Ba2YFe3O8 (P4/mmm)

The starting structure is Materials Project mp-558860.

VASP relaxed the atoms and the lattice in PBE+U, with PBE PAW potentials (O, Fe_pv, Y_sv, Ba_sv_GW), a 520 eV cutoff, Gaussian smearing of 0.05 eV, U = 5.3 eV on Fe d and 4×4×4 k-points along the computed cell's own vectors. r2SCAN was run once at that geometry, with no U, from the same starting spins. The spins are collinear and spin–orbit coupling is left out, so no moment has an orbital part. An atom's moment is the part within a sphere round it, so the atoms' moments needn't add up to the cell's. In a test, such moments on V to Ni lay typically 0.2 to 0.4 μB from measured ordered moments. In a test, a search of spin orders like the one below ended with antiparallel spins for three in four known antiferromagnets, and with parallel ones for seven in eight ferromagnets.

Computing times, on virtual CPUs of a shared server
Method | k-points | Work | Runs | Total CPU time
PBE+U (VASP) | 4×4×4 | 1 cell of 28 atoms, relaxed | 8 | 5.7 h
r2SCAN (VASP) | 4×4×4 | 1 cell of 28 atoms, fixed geometry | 1 | 80 min
A total includes any relaxation, mostly from another method's geometry, and further runs for band edges, spin states, other properties or references, whose cells and meshes can differ.

The PBE+U formation energy is against the pure elements, each relaxed by the same method but with no U on Fe. It includes the fitted corrections of Wang et al. (2021) that the Materials Project uses: −0.687 eV for each O and −2.256 eV for each Fe. In a test on known compounds, such values lay typically 0.05 eV per atom from measured enthalpies, and over 0.18 in one case of ten. It doesn't show whether the crystal is stable against other compounds.

The crystal is tetragonal (P4/mmm). Its 28-atom cell in fractional coordinates:
a, b, c = 5.586, 5.586, 12.619 Å; α, β, γ = 77.21°, 77.21°, 90°
O 0.9418 0.4418 0.6164
O 0.9418 0.9418 0.6164
O 0.75 0.75 0
O 0.0923 0.0923 0.8154
O 0.0582 0.5582 0.3836
O 0.0582 0.0582 0.3836
O 0.4077 0.4077 0.1846
O 0.75 0.25 0
O 0.4418 0.9418 0.6164
O 0.4418 0.4418 0.6164
O 0.25 0.25 0
O 0.5923 0.5923 0.8154
O 0.5582 0.0582 0.3836
O 0.5582 0.5582 0.3836
O 0.9077 0.9077 0.1846
O 0.25 0.75 0
Fe 0.1701 0.1701 0.6598
Fe 0 0 0
Fe 0.3299 0.3299 0.3402
Fe 0.6701 0.6701 0.6598
Fe 0.5 0.5 0
Fe 0.8299 0.8299 0.3402
Y 0.75 0.25 0.5
Y 0.25 0.75 0.5
Ba 0.5806 0.0806 0.8389
Ba 0.9194 0.4194 0.1611
Ba 0.0806 0.5806 0.8389
Ba 0.4194 0.9194 0.1611

Spin moments in μB, in the same order of atoms:
PBE+U: 0.00 0.00 0.00 0.14 0.00 0.00 −0.14 0.00 0.00 0.00 0.00 −0.14 0.00 0.00 0.14 0.00 4.14 −4.17 −4.14 −4.14 4.17 4.14 0.00 0.00 0.00 0.00 0.00 0.00
r2SCAN: 0.00 0.00 0.00 0.18 0.00 0.00 −0.18 0.00 0.00 0.00 0.00 −0.18 0.00 0.00 0.18 0.00 3.89 −3.93 −3.89 −3.89 3.93 3.89 0.00 0.00 0.00 0.00 0.00 0.00

Property | Method and value
Net spin moment of the 28-atom cell | PBE+U gives 0.00 μB, r2SCAN gives 0.00 μB
Formation energy | PBE+U gives −2.572 eV/atom
Volume | PBE+U gives 13.35 Å³ per atom

In PBE+U the state given has antiparallel spins that cancel, and a gap at the computed k-points. Its spins started with sizes of 5 μB on Fe. The cell was doubled to hold this order. The crystal was first relaxed from a start with parallel spins, and two other patterns of signs were then tried at that geometry. The lower lay 208 meV per atom of Fe below the first state, so it was relaxed in its turn and is the one given. The first had parallel spins, with a net moment of 29.88 μB for this cell. An order that wasn't tried may lie lower. The relaxation kept the symmetry of the atoms and their starting spins. Any distortions of under 0.02 Å were then averaged out.

The measured lattice constant a is 3.917 Å at 295 K (Huang et al., 1992), while PBE+U gives 3.950 Å. The measured lattice constant c is 11.8252 Å at 295 K (Huang et al., 1992), while PBE+U gives 11.985 Å. The measured ordered moment of Fe is 3.49 μB at 295 K (Huang et al., 1992; it includes the orbital moment), while PBE+U gives 4.17 μB.